Relaxed structures: RbLaTi2S6

In RbLaTi2S6, every Ti atom was replaced by Zr, Sn or Hf. Each began in the structure of RbLaTi2S6, and the atoms and the lattice relaxed within its symmetry.

RbLaSn2S6 (P4/mmm), held on the lattice of RbLaTi2S6, relaxed in PBEsol (GPAW):
{"group": "P4/mmm", "cell": {"a": 4.746, "c": 9.36}, "sites": [["La", "1c", 0.5, 0.5, 0], ["Rb", "1d", 0.5, 0.5, 0.5], ["S", "1a", 0, 0, 0], ["S", "1b", 0, 0, 0.5], ["S", "4i", 0, 0.5, 0.1958], ["Sn", "2g", 0, 0, 0.2569]]}
